Relaxed structures: MgPtSn

In MgPtSn, one Pt atom in 9 (next to 3 Mg and 6 Sn) was replaced by Al or Ni. All runs used one cell of 27 atoms, in which the atoms and the lattice relaxed.

MgPtSn (P-62m), relaxed in r2SCAN:
{"group": "P-62m", "cell": {"a": 7.434, "c": 3.594}, "sites": [["Mg", "3g", 0, 0.611, 0.5], ["Pt", "1b", 0, 0, 0.5], ["Pt", "2c", "1/3", "2/3", 0], ["Sn", "3f", 0, 0.2786, 0]]}

MgPtSn (P-62m), relaxed in PBEsol:
{"group": "P-62m", "cell": {"a": 7.435, "c": 3.543}, "sites": [["Mg", "3f", 0, 0.611, 0], ["Pt", "1a", 0, 0, 0], ["Pt", "2d", "1/3", "2/3", 0.5], ["Sn", "3g", 0, 0.2788, 0.5]]}

MgPtSn (P-62m), relaxed in r2SCAN+rVV10:
{"group": "P-62m", "cell": {"a": 7.428, "c": 3.555}, "sites": [["Mg", "3f", 0, 0.3886, 0], ["Pt", "1a", 0, 0, 0], ["Pt", "2d", "1/3", "2/3", 0.5], ["Sn", "3g", 0, 0.7208, 0.5]]}

MgPtSn (P-62m), relaxed in HSE06:
{"group": "P-62m", "cell": {"a": 7.47, "c": 3.536}, "sites": [["Mg", "3f", 0, 0.388, 0], ["Pt", "1a", 0, 0, 0], ["Pt", "2d", "1/3", "2/3", 0.5], ["Sn", "3g", 0, 0.7208, 0.5]]}

Al substituting for Pt (next to 3 Mg and 6 Sn) in MgPtSn (P-62m), 1 in 9, relaxed in r2SCAN:
{"group": "R3m", "cell": {"a": 12.902, "c": 10.871}, "sites": [["Al", "3a", 0, 0, 0.9973], ["Mg", "9b", 0.0677, 0.5338, 0.3309], ["Mg", "9b", 0.0724, 0.5362, 0.6655], ["Mg", "9b", 0.0764, 0.5382, 0.0044], ["Pt", "3a", 0, 0, 0.3513], ["Pt", "3a", 0, 0, 0.6502], ["Pt", "18c", 0.0013, 0.3367, 0.4999], ["Sn", "9b", 0.1824, 0.0912, 0.1754], ["Sn", "9b", 0.1848, 0.0924, 0.8219], ["Sn", "9b", 0.1954, 0.0977, 0.5025]]}

Al substituting for Pt (next to 3 Mg and 6 Sn) in MgPtSn (P-62m), 1 in 9, relaxed in PBEsol:
{"group": "R3m", "cell": {"a": 12.886, "c": 10.764}, "sites": [["Al", "3a", 0, 0, 0.9973], ["Mg", "9b", 0.0673, 0.5336, 0.3307], ["Mg", "9b", 0.0722, 0.5361, 0.6657], ["Mg", "9b", 0.0763, 0.5382, 0.0044], ["Pt", "3a", 0, 0, 0.3516], ["Pt", "3a", 0, 0, 0.6499], ["Pt", "18c", 0.0012, 0.3367, 0.4999], ["Sn", "9b", 0.1822, 0.0911, 0.1756], ["Sn", "9b", 0.1845, 0.0922, 0.8217], ["Sn", "9b", 0.1953, 0.0977, 0.5026]]}

Al substituting for Pt (next to 3 Mg and 6 Sn) in MgPtSn (P-62m), 1 in 9, relaxed in r2SCAN+rVV10:
{"group": "R3m", "cell": {"a": 12.881, "c": 10.774}, "sites": [["Al", "3a", 0, 0, 0.9973], ["Mg", "9b", 0.0673, 0.5336, 0.3305], ["Mg", "9b", 0.0732, 0.5366, 0.6654], ["Mg", "9b", 0.0767, 0.5383, 0.0049], ["Pt", "3a", 0, 0, 0.3531], ["Pt", "3a", 0, 0, 0.6485], ["Pt", "18c", 0.0014, 0.3371, 0.4999], ["Sn", "9b", 0.1821, 0.0911, 0.1762], ["Sn", "9b", 0.1845, 0.0922, 0.8211], ["Sn", "9b", 0.1966, 0.0983, 0.5025]]}

Al substituting for Pt (next to 3 Mg and 6 Sn) in MgPtSn (P-62m), 1 in 9, relaxed in HSE06:
{"group": "R3m", "cell": {"a": 12.943, "c": 10.75}, "sites": [["Al", "3a", 0, 0, 0.9967], ["Mg", "9b", 0.0669, 0.5334, 0.3303], ["Mg", "9b", 0.0737, 0.5368, 0.6652], ["Mg", "9b", 0.0774, 0.5387, 0.0055], ["Pt", "3a", 0, 0, 0.3546], ["Pt", "3a", 0, 0, 0.6469], ["Pt", "18c", 0.0013, 0.3373, 0.4999], ["Sn", "9b", 0.1814, 0.0907, 0.177], ["Sn", "9b", 0.1843, 0.0921, 0.8199], ["Sn", "9b", 0.1972, 0.0986, 0.5029]]}

Ni substituting for Pt (next to 3 Mg and 6 Sn) in MgPtSn (P-62m), 1 in 9, relaxed in r2SCAN:
{"group": "R3m", "cell": {"a": 12.866, "c": 10.604}, "sites": [["Mg", "9b", 0.0657, 0.5329, 0.6657], ["Mg", "9b", 0.0733, 0.5366, 0.9979], ["Mg", "9b", 0.079, 0.5395, 0.3365], ["Ni", "3a", 0, 0, 0.998], ["Pt", "3a", 0, 0, 0.3218], ["Pt", "3a", 0, 0, 0.6798], ["Pt", "18c", 0.0024, 0.3346, 0.1666], ["Sn", "9b", 0.1788, 0.0894, 0.5003], ["Sn", "9b", 0.1841, 0.092, 0.1532], ["Sn", "9b", 0.1863, 0.0932, 0.8466]]}

Ni substituting for Pt (next to 3 Mg and 6 Sn) in MgPtSn (P-62m), 1 in 9, relaxed in PBEsol:
{"group": "R3m", "cell": {"a": 12.854, "c": 10.494}, "sites": [["Mg", "9b", 0.0662, 0.5331, 0.6656], ["Mg", "9b", 0.0731, 0.5366, 0.9983], ["Mg", "9b", 0.0785, 0.5393, 0.3363], ["Ni", "3a", 0, 0, 0.9981], ["Pt", "3a", 0, 0, 0.3228], ["Pt", "3a", 0, 0, 0.6788], ["Pt", "18c", 0.0019, 0.3344, 0.1666], ["Sn", "9b", 0.1796, 0.0898, 0.5003], ["Sn", "9b", 0.1837, 0.0919, 0.154], ["Sn", "9b", 0.1859, 0.093, 0.8457]]}

Ni substituting for Pt (next to 3 Mg and 6 Sn) in MgPtSn (P-62m), 1 in 9, relaxed in r2SCAN+rVV10:
{"group": "R3m", "cell": {"a": 12.844, "c": 10.516}, "sites": [["Mg", "9b", 0.066, 0.533, 0.6657], ["Mg", "9b", 0.0733, 0.5367, 0.9979], ["Mg", "9b", 0.0792, 0.5396, 0.3365], ["Ni", "3a", 0, 0, 0.9982], ["Pt", "3a", 0, 0, 0.3214], ["Pt", "3a", 0, 0, 0.68], ["Pt", "18c", 0.0025, 0.3347, 0.1666], ["Sn", "9b", 0.1789, 0.0895, 0.5002], ["Sn", "9b", 0.1845, 0.0922, 0.1533], ["Sn", "9b", 0.1865, 0.0933, 0.8466]]}

Ni substituting for Pt (next to 3 Mg and 6 Sn) in MgPtSn (P-62m), 1 in 9, relaxed in HSE06:
{"group": "R3m", "cell": {"a": 12.9, "c": 10.504}, "sites": [["Mg", "9b", 0.0653, 0.5327, 0.6658], ["Mg", "9b", 0.0736, 0.5368, 0.9976], ["Mg", "9b", 0.0796, 0.5398, 0.3368], ["Ni", "3a", 0, 0, 0.9981], ["Pt", "3a", 0, 0, 0.3203], ["Pt", "3a", 0, 0, 0.6813], ["Pt", "18c", 0.0027, 0.3348, 0.1666], ["Sn", "9b", 0.1778, 0.0889, 0.5003], ["Sn", "9b", 0.1846, 0.0923, 0.1529], ["Sn", "9b", 0.1869, 0.0935, 0.8468]]}
